Computed properties of B3NP2 (P3m1)

The starting structure is that of BP (P6_3mc), with 1/3 of the P replaced by N in one ordered arrangement.

Method
VASP relaxed the cell in PBE, with PBE PAW potentials (B, N, P), a 520 eV cutoff, Gaussian smearing of 0.1 eV. That geometry also served for the hybrid HSE06 (VASP). A copy was also relaxed with the machine-learned potential PET-OMAD-S.

Computing times, on virtual CPUs of a shared server
Method | k-points | One run
PBE (VASP) | 12×12×2 | 83 s on 1 CPU
revTPSS (VASP) | 12×12×2 | 4.6 min on 1 CPU
HSE06 (VASP) | 7×7×1 | 2.8 min on 6 CPUs
PET-OMAD-S | n/a | under 1 s on 1 CPU
One run is the wall time to compute the 12-atom cell from scratch, at fixed geometry with those k-points, plus any analysis of its bands, orbitals and charges, which differs between methods.

The HSE06 k-mesh misses a band edge, which was reached by a step of 0.29 eV along the PBE bands. The formation energy's elemental references include orthorhombic P.

Structure
The crystal is trigonal (P3m1). Its primitive cell in extended XYZ format, in Å:
12
Lattice="3.016 0 0 -1.508 2.612 0 0 0 15.0266" pbc="T T T"
B 1.508 0.871 2.245
B 0 1.741 0.133
B 1.508 0.871 7.604
B 0 1.741 4.931
B 1.508 0.871 12.43
B 0 1.741 10.318
N 0 1.741 1.739
N 0 1.741 11.924
P 1.508 0.871 4.221
P 1.508 0.871 9.561
P 0 1.741 6.895
P 1.508 0.871 14.401

Stability
At 0 K, PET-OMAD-S finds no imaginary vibration in a supercell of 48 atoms.

Properties
Property | PBE | HSE06 | PET-OMAD-S
Band gap (eV) | 0.54 | 1.27 | n/a
Formation energy (eV/atom) | −0.231 | n/a | −0.310
Volume per atom (Å³) | 9.86 | n/a | 9.69
Bulk modulus (GPa) | 190 | n/a | 198

In PBE the gap is nearly direct; the valence edge is mainly B p and P p; the conduction edge is mainly B p and P p.